GdMnSi2 (I41/amd)

The starting structure is that of MgPrSi2 (I41/amd), with Pr replaced by Gd, and Mg replaced by Mn.

VASP relaxed the atoms and the lattice in PBE+U, with PBE PAW potentials (Si, Mn_pv, Gd), a 520 eV cutoff, Gaussian smearing of 0.1 eV, U = 6 eV on Gd f and 7×7×7 k-points along the computed cell's own vectors. The spins are collinear and spin–orbit coupling is left out, so no moment has an orbital part. An atom's moment is the part within a sphere round it, so the atoms' moments needn't add up to the cell's. In a test, such moments on V to Ni lay typically 0.2 to 0.4 μB from measured ordered moments. In a test, a search of spin orders like the one below ended with antiparallel spins for three in four known antiferromagnets, and with parallel ones for seven in eight ferromagnets.

Computing times, on virtual CPUs of a shared Intel Xeon server
Method | k-points | Work | Runs | Total CPU time
PBE+U (VASP) | 7×7×7 | 1 cell of 16 atoms, relaxed | 4 | 30 h
A total includes any relaxation, mostly from another method's geometry, and further runs for band edges, spin states, other properties or references, whose cells and meshes can differ.

The PBE+U formation energy is against the pure elements, each relaxed by the same method, and has no fitted corrections. In a test on known compounds, such values lay typically 0.05 eV per atom from measured enthalpies, and over 0.18 in one case of ten. It doesn't show whether the crystal is stable against other compounds.

Net spin moment of the 16-atom cell: PBE+U gives 20.22 μB
Formation energy: PBE+U gives −0.554 eV/atom
Volume: PBE+U gives 17.25 Å³ per atom

In PBE+U the state given has antiparallel spins that don't cancel, and no gap or one of under 0.1 eV. Its spins started with sizes of 4 μB on Mn and 7 μB on Gd. The crystal was first relaxed from a start with the spin of Gd opposed to those of the 3d metals, and two other patterns of signs were then tried at that geometry. The first state is the one given. The nearest other had parallel spins, with a net moment of 36.24 μB for this cell, and lay 24 meV per atom of Gd or Mn above it. An order that wasn't tried may lie lower. The relaxation kept the symmetry of the atoms and their starting spins. Any distortions of under 0.02 Å were then averaged out.

The crystal is tetragonal (I41/amd). Its 16-atom cell in POSCAR format:
GdMnSi2
1.0
0 -3.9732 0
-3.9732 0 0
1.9866 -1.9866 -17.4857
Si Mn Gd
8 4 4
Direct
0.7112 0.7888 0.5775
0.8575 0.6425 0.2849
0.6425 0.8575 0.7151
0.8925 0.1075 0.2151
0.0388 0.9612 0.9225
0.1075 0.8925 0.7849
0.9612 0.0388 0.0775
0.7888 0.7112 0.4225
0.5004 0.9996 0.9991
0.9996 0.5004 0.0009
0.7504 0.2496 0.4991
0.2496 0.7504 0.5009
0.1765 0.3235 0.647
0.3235 0.1765 0.353
0.4265 0.5735 0.147
0.5735 0.4265 0.853

Spin moments in μB, in the same order of atoms:
PBE+U: 0.05 −0.02 −0.02 −0.02 0.05 −0.02 0.05 0.05 −2.16 −2.16 −2.16 −2.16 6.92 6.92 6.92 6.92